Relaxed structures: W3Ti5Si8

One point defect at a time was put into W3Ti5Si8: Si vacancy (site 2 of 4); Si vacancy (site 3 of 4); Ti vacancy (site 3 of 3). The perfect cell has 32 atoms. Its lattice was held, and the atoms relaxed.

W3Ti5Si8 (Pmm2), relaxed in r2SCAN:
{"group": "Pmm2", "cell": {"a": 2.973, "b": 15.998, "c": 4.967}, "sites": [["Si", "2g", 0, 0.1258, 0.6354], ["Si", "2g", 0, 0.3788, 0.6288], ["Si", "2h", 0.5, 0.1238, 0.125], ["Si", "2h", 0.5, 0.3793, 0.1336], ["Ti", "1c", 0.5, 0, 0.4726], ["Ti", "2g", 0, 0.2539, 0.9716], ["Ti", "2h", 0.5, 0.2511, 0.4698], ["W", "1a", 0, 0, 0.9717], ["W", "1b", 0, 0.5, 0.9694], ["W", "1d", 0.5, 0.5, 0.4701]]}

W3Ti5Si8 (Pmm2), relaxed in PBEsol:
{"group": "Pmm2", "cell": {"a": 2.93, "b": 16.027, "c": 4.951}, "sites": [["Si", "2g", 0, 0.1259, 0.6339], ["Si", "2g", 0, 0.3781, 0.6306], ["Si", "2h", 0.5, 0.1243, 0.1298], ["Si", "2h", 0.5, 0.3785, 0.1337], ["Ti", "1c", 0.5, 0, 0.4713], ["Ti", "2g", 0, 0.2532, 0.9701], ["Ti", "2h", 0.5, 0.2512, 0.4689], ["W", "1a", 0, 0, 0.9698], ["W", "1b", 0, 0.5, 0.9682], ["W", "1d", 0.5, 0.5, 0.4687]]}

W3Ti5Si8 (Pmm2), relaxed in r2SCAN+D3(BJ):
{"group": "Pmm2", "cell": {"a": 2.943, "b": 15.972, "c": 4.935}, "sites": [["Si", "2g", 0, 0.1259, 0.6344], ["Si", "2g", 0, 0.3784, 0.6292], ["Si", "2h", 0.5, 0.1241, 0.1269], ["Si", "2h", 0.5, 0.3789, 0.1335], ["Ti", "1c", 0.5, 0, 0.4722], ["Ti", "2g", 0, 0.2535, 0.9712], ["Ti", "2h", 0.5, 0.2512, 0.4697], ["W", "1a", 0, 0, 0.9711], ["W", "1b", 0, 0.5, 0.9691], ["W", "1d", 0.5, 0.5, 0.4697]]}

A neutral Si vacancy (site 2 of 4) in W3Ti5Si8 (Pmm2), 32-atom cell, relaxed in r2SCAN:
31
Lattice="-2.9733 0 -4.9666 2.9733 0 -4.9666 0 -15.9979 0" pbc="T T T"
Si 0 -9.955 -6.888
Si 0 -1.998 -6.89
Si 0 -6.065 -6.721
Ti 0 -11.808 -5.085
W 0 -8.133 -5.112
Ti 0 -3.91 -5.089
W 0 -0.227 -5.043
Si -1.245 -14.042 -4.476
Si 1.245 -14.042 -4.476
Si -1.616 -9.936 -4.304
Si 1.616 -9.936 -4.304
Si -1.377 -6.064 -4.323
Si 1.377 -6.064 -4.323
Si -1.635 -1.975 -4.28
Si 1.635 -1.975 -4.28
Ti -1.489 -12.018 -2.666
Ti 1.489 -12.018 -2.666
Ti -1.522 -15.906 -2.561
Ti 1.522 -15.906 -2.561
W -1.488 -7.99 -2.629
W 1.488 -7.99 -2.629
Ti -1.486 -4.04 -2.611
Ti 1.486 -4.04 -2.611
Si 0 -13.973 -1.923
Si 0 -6.064 -1.873
Si 0 -9.948 -1.79
Si 0 -1.991 -1.715
Ti 0 -12.086 -0.16
W 0 -15.843 -0.098
W 0 -7.909 -0.147
Ti 0 -4.129 -0.12

A neutral Si vacancy (site 2 of 4) in W3Ti5Si8 (Pmm2), 32-atom cell, relaxed in PBEsol:
31
Lattice="-2.9303 0 -4.951 2.9303 0 -4.951 0 -16.0274 0" pbc="T T T"
Si 0 -9.984 -6.83
Si 0 -2.012 -6.833
Si 0 -6.066 -6.738
Ti 0 -11.915 -5.105
W 0 -8.084 -5.111
Ti 0 -3.981 -5.09
W 0 -0.137 -5.057
Si -1.288 -14.055 -4.379
Si 1.288 -14.055 -4.379
Si -1.533 -9.968 -4.3
Si 1.533 -9.968 -4.3
Si -1.414 -6.067 -4.302
Si 1.414 -6.067 -4.302
Si -1.548 -1.985 -4.248
Si 1.548 -1.985 -4.248
Ti -1.466 -12.032 -2.661
Ti 1.466 -12.032 -2.661
Ti -1.509 -15.937 -2.55
Ti 1.509 -15.937 -2.55
W -1.466 -8.014 -2.635
W 1.466 -8.014 -2.635
Ti -1.462 -4.044 -2.613
Ti 1.462 -4.044 -2.613
Si 0 -13.992 -1.881
Si 0 -9.977 -1.805
Si 0 -6.067 -1.842
Si 0 -1.992 -1.774
Ti 0 -12.056 -0.169
W 0 -7.972 -0.161
W 0 -15.938 -0.119
Ti 0 -4.084 -0.14

A neutral Si vacancy (site 2 of 4) in W3Ti5Si8 (Pmm2), 32-atom cell, relaxed in r2SCAN+D3(BJ):
31
Lattice="-2.9435 0 -4.9346 2.9435 0 -4.9346 0 -15.9718 0" pbc="T T T"
Si 0 -9.946 -6.84
Si 0 -1.997 -6.841
Si 0 -6.049 -6.676
Ti 0 -11.799 -5.056
W 0 -8.117 -5.08
Ti 0 -3.911 -5.06
W 0 -0.209 -5.017
Si -1.243 -14.011 -4.445
Si 1.243 -14.011 -4.445
Si -1.593 -9.927 -4.27
Si 1.593 -9.927 -4.27
Si -1.371 -6.049 -4.297
Si 1.371 -6.049 -4.297
Si -1.607 -1.977 -4.242
Si 1.607 -1.977 -4.242
Ti -1.478 -12.008 -2.645
Ti 1.478 -12.008 -2.645
W -1.473 -7.975 -2.613
W 1.473 -7.975 -2.613
Ti -1.471 -4.034 -2.596
Ti 1.471 -4.034 -2.596
Ti -1.509 -15.874 -2.549
Ti 1.509 -15.874 -2.549
Si 0 -13.95 -1.896
Si 0 -6.048 -1.852
Si 0 -9.94 -1.785
Si 0 -1.986 -1.731
Ti 0 -12.054 -0.159
W 0 -15.836 -0.107
W 0 -7.905 -0.148
Ti 0 -4.108 -0.125

A neutral Si vacancy (site 3 of 4) in W3Ti5Si8 (Pmm2), 32-atom cell, relaxed in r2SCAN:
31
Lattice="-2.9733 0 -4.9666 2.9733 0 -4.9666 0 -15.9979 0" pbc="T T T"
Si 0.058 -1.986 -6.899
Si 0.018 -9.947 -6.842
Si -0.031 -6.066 -6.741
Si -0.135 -13.979 -6.628
W -0.035 -0.072 -5.174
Ti 0.003 -11.902 -5.065
W -0.001 -8.062 -5.1
Ti -0.01 -4.008 -5.127
Si 1.487 -14.052 -4.646
Si -1.487 -6.079 -4.368
Si 1.487 -6.073 -4.346
Si 1.487 -1.98 -4.342
Si -1.487 -9.957 -4.179
Si 1.487 -9.937 -4.215
Si -1.487 -1.98 -4.189
Ti -1.487 -15.744 -2.758
Ti 1.487 -15.939 -2.704
Ti 1.487 -12.023 -2.6
W 1.487 -7.979 -2.612
W -1.487 -7.936 -2.614
Ti -1.487 -4.106 -2.639
Ti 1.487 -4.028 -2.647
Ti -1.487 -12.104 -2.54
Si -0.018 -9.947 -1.876
Si -0.058 -1.986 -1.933
Si 0.031 -6.066 -1.775
Si 0.135 -13.979 -1.662
Ti 0.01 -4.008 -0.161
W 0.035 -0.072 -0.207
Ti -0.003 -11.902 -0.099
W 0.001 -8.062 -0.134

A neutral Si vacancy (site 3 of 4) in W3Ti5Si8 (Pmm2), 32-atom cell, relaxed in PBEsol:
31
Lattice="-2.9303 0 -4.951 2.9303 0 -4.951 0 -16.0274 0" pbc="T T T"
Si -0.001 -9.977 -6.772
Si -0.016 -6.068 -6.753
Si 0.039 -1.992 -6.838
Si -0.063 -13.999 -6.663
W -0.033 -0.033 -5.157
Ti 0.002 -11.977 -5.053
W 0 -8.039 -5.089
Ti -0.007 -4.038 -5.114
Si 1.465 -14.073 -4.491
Si -1.465 -6.075 -4.304
Si 1.465 -6.068 -4.295
Si 1.465 -1.985 -4.337
Si -1.465 -9.986 -4.228
Si 1.465 -9.969 -4.24
Si -1.465 -1.993 -4.226
Ti -1.465 -15.831 -2.762
Ti 1.465 -15.982 -2.677
Ti -1.465 -12.062 -2.563
Ti 1.465 -12.031 -2.6
W -1.465 -8.001 -2.612
W 1.465 -8.016 -2.612
Ti -1.465 -4.071 -2.632
Ti 1.465 -4.02 -2.638
Si -0.039 -1.992 -1.887
Si 0.001 -9.977 -1.821
Si 0.016 -6.068 -1.802
Si 0.063 -13.999 -1.712
Ti 0.007 -4.038 -0.163
W 0.033 -0.033 -0.206
Ti -0.002 -11.977 -0.102
W 0 -8.039 -0.138

A neutral Si vacancy (site 3 of 4) in W3Ti5Si8 (Pmm2), 32-atom cell, relaxed in r2SCAN+D3(BJ):
31
Lattice="-2.9435 0 -4.9346 2.9435 0 -4.9346 0 -15.9718 0" pbc="T T T"
Si 0.015 -9.938 -6.793
Si 0.053 -1.984 -6.847
Si -0.028 -6.05 -6.705
Si -0.118 -13.954 -6.594
W -0.001 -8.042 -5.07
Ti -0.008 -4.004 -5.095
W -0.032 -0.062 -5.138
Ti 0.001 -11.894 -5.036
Si 1.472 -14.022 -4.574
Si -1.472 -6.061 -4.332
Si 1.472 -6.055 -4.312
Si 1.472 -1.98 -4.307
Si -1.472 -9.947 -4.165
Si 1.472 -9.927 -4.196
Si -1.472 -1.981 -4.171
Ti 1.472 -15.914 -2.681
Ti -1.472 -15.729 -2.739
Ti 1.472 -12.005 -2.59
W 1.472 -7.971 -2.599
W -1.472 -7.932 -2.601
Ti -1.472 -4.089 -2.622
Ti 1.472 -4.019 -2.629
Ti -1.472 -12.076 -2.539
Si -0.015 -9.938 -1.858
Si -0.053 -1.984 -1.913
Si 0.028 -6.05 -1.77
Si 0.118 -13.954 -1.659
Ti 0.008 -4.004 -0.16
W 0.032 -0.062 -0.204
Ti -0.001 -11.894 -0.101
W 0.001 -8.042 -0.136

A neutral Ti vacancy (site 3 of 3) in W3Ti5Si8 (Pmm2), 32-atom cell, relaxed in r2SCAN:
{"group": "Amm2", "cell": {"a": 15.998, "b": 5.947, "c": 9.933}, "sites": [["Si", "4c", 0.1193, 0, 0.1703], ["Si", "4c", 0.1204, 0, 0.6861], ["Si", "4c", 0.3773, 0, 0.6835], ["Si", "4c", 0.3785, 0, 0.1853], ["Si", "8f", 0.1208, 0.2267, 0.9398], ["Si", "8f", 0.3782, 0.2476, 0.435], ["Ti", "2a", 0, 0, 0.5074], ["Ti", "4c", 0.2474, 0, 0.5136], ["Ti", "4c", 0.2514, 0, 0.0151], ["Ti", "8f", 0.2497, 0.2479, 0.2656], ["W", "2b", 0.5, 0, 0.0153], ["W", "2b", 0.5, 0, 0.5156], ["W", "4d", 0, 0.2415, 0.2668], ["W", "4e", 0.5, 0.2495, 0.7655]]}

A neutral Ti vacancy (site 3 of 3) in W3Ti5Si8 (Pmm2), 32-atom cell, relaxed in PBEsol:
{"group": "Amm2", "cell": {"a": 16.027, "b": 5.861, "c": 9.902}, "sites": [["Si", "4c", 0.1203, 0, 0.1717], ["Si", "4c", 0.1213, 0, 0.6851], ["Si", "4c", 0.3768, 0, 0.6832], ["Si", "4c", 0.3779, 0, 0.1843], ["Si", "8f", 0.1215, 0.2306, 0.9387], ["Si", "8f", 0.3776, 0.2486, 0.4345], ["Ti", "2a", 0, 0, 0.5089], ["Ti", "4c", 0.2481, 0, 0.514], ["Ti", "4c", 0.2508, 0, 0.0155], ["Ti", "8f", 0.2503, 0.248, 0.266], ["W", "2b", 0.5, 0, 0.0159], ["W", "2b", 0.5, 0, 0.5161], ["W", "4d", 0, 0.2415, 0.2678], ["W", "4e", 0.5, 0.2495, 0.766]]}

A neutral Ti vacancy (site 3 of 3) in W3Ti5Si8 (Pmm2), 32-atom cell, relaxed in r2SCAN+D3(BJ):
{"group": "Amm2", "cell": {"a": 15.972, "b": 5.887, "c": 9.869}, "sites": [["Si", "4c", 0.1196, 0, 0.1705], ["Si", "4c", 0.1209, 0, 0.6855], ["Si", "4c", 0.3769, 0, 0.6835], ["Si", "4c", 0.3781, 0, 0.185], ["Si", "8f", 0.1209, 0.2274, 0.9398], ["Si", "8f", 0.3778, 0.2478, 0.4348], ["Ti", "2a", 0, 0, 0.5082], ["Ti", "4c", 0.2475, 0, 0.5137], ["Ti", "4c", 0.2512, 0, 0.0152], ["Ti", "8f", 0.2497, 0.2479, 0.2657], ["W", "2b", 0.5, 0, 0.0155], ["W", "2b", 0.5, 0, 0.5158], ["W", "4d", 0, 0.242, 0.2669], ["W", "4e", 0.5, 0.2495, 0.7656]]}
